H3Cu2O3Br (R-3m)

H3Cu2O3Br was built from H3Cu2O3Cl (P21/m) by relaxing it anew from a structure of space group R-3m, then replacing Cl by Br.

How was it computed?
r2SCAN: meta-GGA DFT (VASP), gave the structure
SevenNet-l3i5: machine-learned potential, relaxed for itself

Computing times, on virtual CPUs of a shared Intel Xeon server
Method | k-points | One run
r2SCAN (VASP) | 6×6×6 | not given
r2SCAN (GPAW) | 6×6×6 | 5.8 min on 8 CPUs
rSCAN (VASP) | 6×6×6 | not given
SevenNet-l3i5 | n/a | 1.2 s on 1 CPU
One run is the wall time to compute the 18-atom cell from scratch, at fixed geometry with those k-points, plus any analysis of its bands, orbitals and charges, which differs between methods.

The formation energy's elemental references include the Br2 molecule. The density of states is a broadened average over interpolated bands, and can be 20% or more from the value at the Fermi level itself.

What does the calculation predict?
Property | r2SCAN | SevenNet-l3i5
Formation energy (eV/atom) | −0.821 | −0.720
Volume per atom (Å³) | 11.03 | 11.44
Density of states within 0.4 eV of E_F (states/eV per atom) | 0.42 | n/a

It has no band gap in r2SCAN, and the states at the Fermi level are mainly Cu d and O p.

What is known of its stability?
At 0 K, SevenNet-l3i5 finds it unstable against strain.

Where are the atoms?
The crystal is trigonal (R-3m). Its primitive cell in fractional coordinates:
a, b, c = 6.193, 6.193, 6.193 Å; α, β, γ = 68.66°, 68.66°, 68.66°
H 0.7788 0.7788 0.1895
H 0.1895 0.7788 0.7788
H 0.7788 0.1895 0.7788
H 0.2212 0.2212 0.8105
H 0.8105 0.2212 0.2212
H 0.2212 0.8105 0.2212
O 0.7317 0.3668 0.7317
O 0.7317 0.7317 0.3668
O 0.3668 0.7317 0.7317
O 0.2683 0.6332 0.2683
O 0.2683 0.2683 0.6332
O 0.6332 0.2683 0.2683
Br 0.8174 0.8174 0.8174
Br 0.1826 0.1826 0.1826
Cu 0.5 0.5 0.5
Cu 0.5 0.5 0
Cu 0 0.5 0.5
Cu 0.5 0 0.5